Crystal record: Cu7Co (Pmmm)

Cu7Co was modelled from Fe7Co (Pmmm; itself made from Fe by substitution) by replacing Fe by Cu.

PBE: plane-wave DFT (VASP), gave the structure
PET-OMat-S: machine-learned potential, relaxed for itself

Computing times, on virtual CPUs of a shared server
Method | k-points | One run
PBE (VASP) | 16×10×4 | 2.5 min on 12 CPUs
PET-OMat-S | n/a | under 1 s on 1 CPU
One run is the wall time to compute the 8-atom cell from scratch, at fixed geometry with those k-points, plus any analysis of its bands, orbitals and charges, which differs between methods.

The density of states is a broadened average over interpolated bands, and can be 20% or more from the value at the Fermi level itself. Bulk Cu7Co was computed with one antiparallel order, which can lower its symmetry. At its relaxed geometry under PBE, the parallel order ends within 15 meV per magnetic atom, so the true order is left open.

data_Cu7Co
_symmetry_space_group_name_H-M 'Pmmm'
_symmetry_Int_Tables_number 47
_cell_length_a 2.536
_cell_length_b 3.651
_cell_length_c 10.239
_cell_angle_alpha 90
_cell_angle_beta 90
_cell_angle_gamma 90
loop_
_atom_site_label
_atom_site_fract_x
_atom_site_fract_y
_atom_site_fract_z
Cu1 0 0 0.3772
Cu2 0.5 0.5 0.2514
Cu3 0 0 0.1256
Cu4 0.5 0.5 0
Co1 0.5 0.5 0.5

Property | PBE | PET-OMat-S
Formation energy (eV/atom) | 0.065 | 0.063
Spin moment per atom (μB) | 0.19 | n/a
Volume per atom (Å³) | 11.85 | 11.68
Bulk modulus (GPa) | n/a | 149
Density of states at E_F (states/eV per atom) | 0.59 | n/a

It has no band gap in PBE, and the states at the Fermi level are mainly Co d and Cu d.

At 0 K, PET-OMat-S finds no imaginary vibration in a supercell of 64 atoms. In PBE it is unstable against its elements.